Relaxed structures: Co2Al3

In Co2Al3, a fraction x of the Co atoms was replaced by Ni. Every composition used one cell of 15 atoms with 6 of these sites, and the atoms and the lattice relaxed.

Co2Al3 (P-3m1), relaxed in BEEF-vdW (VASP):
{"group": "P-3m1", "cell": {"a": 4.027, "c": 4.893}, "sites": [["Al", "1a", 0, 0, 0], ["Al", "2d", "1/3", "2/3", 0.3548], ["Co", "2d", "1/3", "2/3", 0.8563]]}

Co4Ni2Al9 (R3), relaxed in PBEsol (VASP):
{"group": "R3", "cell": {"a": 6.905, "c": 14.574}, "sites": [["Al", "3a", 0, 0, 0.1182], ["Al", "3a", 0, 0, 0.4498], ["Al", "3a", 0, 0, 0.7834], ["Al", "9b", 0.0016, 0.6669, 0.0023], ["Al", "9b", 0.0046, 0.3376, 0.8815], ["Co", "3a", 0, 0, 0.2856], ["Co", "9b", 0.0006, 0.3352, 0.3809], ["Ni", "3a", 0, 0, 0.6174], ["Ni", "3a", 0, 0, 0.9517]]}

Co4Ni2Al9 (R3), relaxed in BEEF-vdW (VASP):
{"group": "R3", "cell": {"a": 6.978, "c": 14.745}, "sites": [["Al", "3a", 0, 0, 0.1183], ["Al", "3a", 0, 0, 0.4497], ["Al", "3a", 0, 0, 0.7834], ["Al", "9b", 0.0019, 0.6669, 0.0025], ["Al", "9b", 0.0049, 0.3379, 0.8814], ["Co", "3a", 0, 0, 0.2851], ["Co", "9b", 0.0006, 0.3355, 0.3814], ["Ni", "3a", 0, 0, 0.6166], ["Ni", "3a", 0, 0, 0.951]]}

Co2Ni4Al9 (R3), relaxed in PBEsol (VASP):
{"group": "R3", "cell": {"a": 6.909, "c": 14.617}, "sites": [["Al", "3a", 0, 0, 0.214], ["Al", "3a", 0, 0, 0.5494], ["Al", "3a", 0, 0, 0.8817], ["Al", "9b", 0.0019, 0.3335, 0.6692], ["Al", "9b", 0.0048, 0.6713, 0.7835], ["Co", "3a", 0, 0, 0.0473], ["Co", "3a", 0, 0, 0.715], ["Ni", "3a", 0, 0, 0.3815], ["Ni", "9b", 0.0008, 0.6688, 0.2843]]}

Co2Ni4Al9 (R3), relaxed in BEEF-vdW (VASP):
{"group": "R3", "cell": {"a": 6.984, "c": 14.792}, "sites": [["Al", "3a", 0, 0, 0.2137], ["Al", "3a", 0, 0, 0.5494], ["Al", "3a", 0, 0, 0.8816], ["Al", "9b", 0.0021, 0.3335, 0.6695], ["Al", "9b", 0.0051, 0.6715, 0.7835], ["Co", "3a", 0, 0, 0.0476], ["Co", "3a", 0, 0, 0.7155], ["Ni", "3a", 0, 0, 0.3823], ["Ni", "9b", 0.0008, 0.6691, 0.2836]]}

CoNi5Al9 (R3), relaxed in PBEsol (VASP):
{"group": "R3", "cell": {"a": 6.922, "c": 14.6}, "sites": [["Al", "3a", 0, 0, 0.2145], ["Al", "3a", 0, 0, 0.5488], ["Al", "3a", 0, 0, 0.8832], ["Al", "9b", 0.0001, 0.3314, 0.0015], ["Al", "9b", 0.0004, 0.6715, 0.117], ["Co", "3a", 0, 0, 0.0481], ["Ni", "3a", 0, 0, 0.381], ["Ni", "3a", 0, 0, 0.7155], ["Ni", "9b", 0.0023, 0.6682, 0.2845]]}

CoNi5Al9 (R3), relaxed in BEEF-vdW (VASP):
{"group": "R3", "cell": {"a": 6.998, "c": 14.775}, "sites": [["Al", "3a", 0, 0, 0.2143], ["Al", "3a", 0, 0, 0.5487], ["Al", "3a", 0, 0, 0.8832], ["Al", "9b", 0.0001, 0.3312, 0.0017], ["Al", "9b", 0.0005, 0.6717, 0.117], ["Co", "3a", 0, 0, 0.0484], ["Ni", "3a", 0, 0, 0.3816], ["Ni", "3a", 0, 0, 0.7162], ["Ni", "9b", 0.0025, 0.6684, 0.2838]]}

Ni2Al3 (P-3m1), relaxed in BEEF-vdW (VASP):
{"group": "P-3m1", "cell": {"a": 4.048, "c": 4.919}, "sites": [["Al", "1a", 0, 0, 0], ["Al", "2d", "1/3", "2/3", 0.6476], ["Ni", "2d", "1/3", "2/3", 0.1475]]}
